Monoclinic NbWTiVO8 from first principles

This crystal was built from Nb2TiVO8 (Cm; itself made from VO2 by substitution) by replacing 50% of the Nb by Ta in an ordered pattern, then replacing Ta by W.

LDA: plane-wave DFT, gave the structure
MACE-MPA-0: machine-learned potential, relaxed for itself
r2SCAN: meta-GGA DFT, at the LDA geometry

Computing times, on virtual CPUs of a shared Intel Xeon (Granite Rapids) server
Method | k-points | One run
LDA | 8×8×5 | 1.7 min on 8 CPUs
r2SCAN | 8×8×5 | 6.3 min on 2 CPUs
HSEsol | 5×5×3 | 2.1 min on 16 CPUs
MACE-MPA-0 | n/a | under 1 s on 1 CPU
One run is the wall time to compute the 12-atom cell from scratch, at fixed geometry with those k-points, plus any analysis of its bands, orbitals and charges, which differs between methods.

Bulk NbWTiVO8 was computed with parallel spins. At its relaxed geometry under LDA, one antiparallel start ends within 15 meV per magnetic atom, so the true order is left open.

{"space_group": "Cm (No. 8)", "abc_angstrom": [12.221, 3.874, 6.394], "angles": [90, 108.98, 90], "sites": [["O", "2a", 0.3558, 0, 0.9822], ["O", "2a", 0.6444, 0, 0.0215], ["O", "2a", 0.2279, 0, 0.3291], ["O", "2a", 0.7659, 0, 0.6723], ["O", "2a", 0.4383, 0, 0.6384], ["O", "2a", 0.5607, 0, 0.3598], ["O", "2a", 0.1291, 0, 0.6896], ["O", "2a", 0.8735, 0, 0.3156], ["Ti", "2a", 0.3989, 0, 0.2674], ["V", "2a", 0.2917, 0, 0.678], ["W", "2a", 0.7163, 0, 0.3309], ["Nb", "2a", 0.5975, 0, 0.7152]]}

Formation energy (eV/atom): LDA gives −2.743
Spin moment per atom (μB): LDA gives 0.12, r2SCAN gives 0.13
Volume per atom (Å³): LDA gives 11.93, MACE-MPA-0 gives 13.58
Bulk modulus (GPa): MACE-MPA-0 gives 138

It has no band gap in LDA, and the states at the Fermi level are mainly V d and W d.

At 0 K, MACE-MPA-0 finds no imaginary vibration at the zone centre.